Relaxed structures: MnAlO3

In MnAlO3, one O atom in 18 (site 2 of 3) was replaced by N or F. All runs used one cell of 30 atoms, in which the atoms and the lattice relaxed.

N substituting for O (site 2 of 3) in MnAlO3 (P-1), 1 in 18, spin-polarized, relaxed in r2SCAN:
30
Lattice="-2.588 1.7531 -4.46 4.7078 -2.5612 -4.5124 -7.0812 -4.341 0.0021" pbc="T T T"
Mn -2.586 -3.777 -8.703
O 0.519 -1.041 -7.879
O -1.645 -2.316 -7.839
O -4.171 -3.772 -7.705
Al 2.152 -0.939 -7.006
Al -4.91 -2.485 -6.459
Al -0.182 -2.434 -6.535
O -0.856 -3.944 -5.742
O 1.455 -2.253 -5.682
O -3.387 -5.409 -5.617
N -5.572 -4.078 -5.563
O -3.304 -2.236 -5.618
O -1.109 -1.08 -5.624
Mn -7.242 -3.95 -4.751
Mn -2.43 -3.978 -4.725
Mn -4.88 -5.402 -4.378
Mn -2.505 -1.193 -4.211
O -3.864 -4.126 -3.334
O -6.431 -2.911 -3.273
O -1.632 -2.93 -3.315
O 0.708 -1.194 -3.264
O -1.6 0.265 -3.331
O -4.099 -1.184 -3.213
Al -0.007 -2.699 -2.46
Al -4.807 -2.71 -2.43
Al -0.07 0.143 -2.048
O -0.77 -1.37 -1.283
O -5.535 -4.002 -1.15
O -3.304 -2.85 -1.139
Mn -2.36 -1.381 -0.279

N substituting for O (site 2 of 3) in MnAlO3 (P-1), 1 in 18, spin-polarized, relaxed in PBE:
30
Lattice="-2.6152 1.7974 -4.5258 4.7345 -2.5673 -4.5426 -7.1191 -4.3675 0.0136" pbc="T T T"
Mn -2.613 -3.774 -8.789
O -1.668 -2.301 -7.923
O 0.515 -1.029 -7.947
O -4.197 -3.771 -7.774
Al 2.16 -0.922 -7.083
Al -0.188 -2.417 -6.608
Al -4.95 -2.463 -6.542
O -0.881 -3.936 -5.804
O -3.409 -5.408 -5.659
O -3.332 -2.213 -5.683
O 1.455 -2.243 -5.731
O -1.118 -1.042 -5.676
N -5.615 -4.064 -5.61
Mn -2.446 -3.97 -4.763
Mn -7.276 -3.928 -4.799
Mn -4.937 -5.389 -4.431
Mn -2.525 -1.19 -4.259
O -3.884 -4.132 -3.36
O -1.614 0.276 -3.376
O -6.469 -2.92 -3.306
O -1.637 -2.944 -3.34
O 0.714 -1.198 -3.272
O -4.112 -1.187 -3.242
Al -0.002 -2.707 -2.469
Al -4.83 -2.712 -2.446
Al -0.081 0.148 -2.078
O -0.795 -1.364 -1.294
O -5.566 -4.028 -1.149
O -3.322 -2.861 -1.135
Mn -2.374 -1.374 -0.273

F substituting for O (site 2 of 3) in MnAlO3 (P-1), 1 in 18, spin-polarized, relaxed in r2SCAN:
30
Lattice="-2.5997 1.8338 -4.5466 4.7109 -2.5312 -4.53 -7.0859 -4.3751 0.0507" pbc="T T T"
Mn -2.587 -3.721 -8.769
O -1.64 -2.246 -7.928
O 0.577 -1.044 -7.855
O -4.18 -3.743 -7.755
Al 2.234 -0.921 -7.036
Al -4.908 -2.298 -6.662
Al -0.167 -2.383 -6.57
O -0.868 -3.885 -5.776
F -5.57 -3.803 -5.83
O -3.382 -2.189 -5.678
O 1.432 -2.084 -5.673
O -1.184 -1.105 -5.688
O -3.429 -5.36 -5.63
Mn -7.445 -3.826 -4.881
Mn -2.445 -3.917 -4.791
Mn -2.535 -1.18 -4.25
Mn 2.293 -1.182 -4.224
O -3.836 -4.074 -3.333
O -6.424 -2.907 -3.303
O -1.595 -2.911 -3.344
O -1.627 0.219 -3.29
O -4.099 -1.177 -3.215
O 0.742 -1.208 -3.203
Al -4.847 -2.677 -2.432
Al 0.018 -2.707 -2.429
Al -0.076 0.159 -2.142
O -0.768 -1.352 -1.245
O -5.565 -3.956 -1.15
O -3.304 -2.846 -1.121
Mn -2.349 -1.386 -0.238

F substituting for O (site 2 of 3) in MnAlO3 (P-1), 1 in 18, spin-polarized, relaxed in PBE:
30
Lattice="-2.6376 1.9033 -4.6349 4.7324 -2.523 -4.5491 -7.1191 -4.3965 0.0699" pbc="T T T"
Mn -2.624 -3.68 -8.861
O -1.664 -2.197 -8.012
O 0.564 -0.991 -7.949
O -4.2 -3.715 -7.819
Al 2.228 -0.864 -7.099
Al -4.958 -2.246 -6.758
Al -0.188 -2.337 -6.641
F -5.646 -3.747 -5.906
O -0.905 -3.841 -5.835
O -3.417 -2.13 -5.753
O -3.454 -5.336 -5.661
O 1.421 -2.035 -5.735
O -1.2 -1.026 -5.745
Mn -7.546 -3.724 -4.922
Mn -2.469 -3.874 -4.825
Mn -2.562 -1.165 -4.304
Mn 2.301 -1.185 -4.267
O -3.856 -4.079 -3.356
O -1.599 -2.913 -3.361
O -6.464 -2.913 -3.338
O -1.651 0.246 -3.347
O -4.116 -1.168 -3.248
O 0.764 -1.215 -3.216
Al -4.875 -2.665 -2.452
Al 0.025 -2.708 -2.422
Al -0.09 0.175 -2.188
O -0.791 -1.329 -1.269
O -5.599 -3.958 -1.151
O -3.322 -2.843 -1.114
Mn -2.353 -1.381 -0.227
